W2MoO9 (Cmmm)

The starting structure is that of WO3 (P6/mmm), with 1/3 of the W replaced by Mo in one ordered arrangement.

PBE: plane-wave DFT, gave the structure
HSE06: hybrid DFT, at the PBE geometry
SevenNet-l3i5: machine-learned potential, relaxed for itself
r2SCAN: meta-GGA DFT, at the PBE geometry

Computing times, on virtual CPUs of a shared Intel Xeon (Granite Rapids) server
Method | k-points | One run
PBE | 5×5×8 | 96 s on 1 CPU
r2SCAN | 5×5×8 | 60 s on 1 CPU
HSE06 | 3×3×4 | 5 min on 1 CPU
SevenNet-l3i5 | n/a | under 1 s on 1 CPU
One run is the wall time to compute the 12-atom cell from scratch, at fixed geometry with those k-points, plus any analysis of its bands, orbitals and charges, which differs between methods.

A machine-learned potential finds that this structure, once disturbed, distorts and gains at least 17 meV per atom. Spin-orbit coupling is left out of the properties listed below, though the crystal holds W.

The crystal is orthorhombic (Cmmm). Its primitive cell in POSCAR format:
W2MoO9
1.0
3.7219 -6.4372 0
3.7219 6.4372 0
0 0 3.8232
O Mo W
9 1 2
Direct
0.7856 0.2144 0
0.7847 0.5701 0
0.2144 0.7856 0
0.5701 0.7847 0
0.5 0 0.5
0.5 0.5 0.5
0 0.5 0.5
0.4299 0.2153 0
0.2153 0.4299 0
0.5 0.5 0
0 0.5 0
0.5 0 0

Mo has 6 O at 1.91 Å; W has 6 O at 1.91 to 1.92 Å.

Property | Method and value
Band gap (eV) | PBE gives 0.30, HSE06 gives 1.23, r2SCAN gives 0.53
Formation energy (eV/atom) | PBE gives −2.037
Volume per atom (Å³) | PBE gives 15.27, SevenNet-l3i5 gives 15.63
Bulk modulus (GPa) | SevenNet-l3i5 gives 157

In PBE the gap is indirect; the valence edge is mainly O p; the conduction edge is mainly Mo d and W d.

At 0 K, SevenNet-l3i5 finds it unstable, with imaginary vibration at the zone centre (down to 249i cm⁻¹).